Hexagonal AuCuSn2 from first principles

The starting structure is that of AuSn (P6_3/mmc), with 1/2 of the Au replaced by Cu in one ordered arrangement.

Structure relaxed by PBE in the program GPAW. Relaxed separately: the machine-learned potential PET-OMat-S and PBEsol (VASP).

Computing times, on virtual CPUs of a shared server
Method | k-points | One run
PBE (GPAW) | 10×10×4 | 2.3 min on 4 CPUs
PBEsol (VASP) | 10×10×4 | not given
TPSS (VASP) | 10×10×4 | not given
PET-OMat-S | n/a | under 1 s on 1 CPU
One run is the wall time to compute the 8-atom cell from scratch, at fixed geometry with those k-points, plus any analysis of its bands, orbitals and charges, which differs between methods.

The density of states is a broadened average over interpolated bands, and can be 20% or more from the value at the Fermi level itself.

The crystal is hexagonal (P-6m2). Its primitive cell in POSCAR format:
AuCuSn2
1.0
4.3012 0 0
-2.1506 3.725 0
0 0 10.7377
Cu Sn Au
2 4 2
Direct
0 0 0.6156
0 0 0.3844
0.6667 0.3333 0
0.3333 0.6667 0.7297
0.6667 0.3333 0.5
0.3333 0.6667 0.2703
0 0 0.8644
0 0 0.1356

Property | PBE | PET-OMat-S | PBEsol
Formation energy (eV/atom) | −0.118 | −0.126 | −0.160
Volume per atom (Å³) | 21.50 | 21.60 | 20.33
Bulk modulus (GPa) | n/a | 71 | n/a
Density of states at E_F (states/eV per atom) | 0.36 | n/a | 0.34
Highest phonon at Γ (cm⁻¹) | n/a | 220 | n/a

It has no band gap in PBE.

At 0 K, local-orbital PBE in the program CP2K finds no imaginary vibration at the zone centre.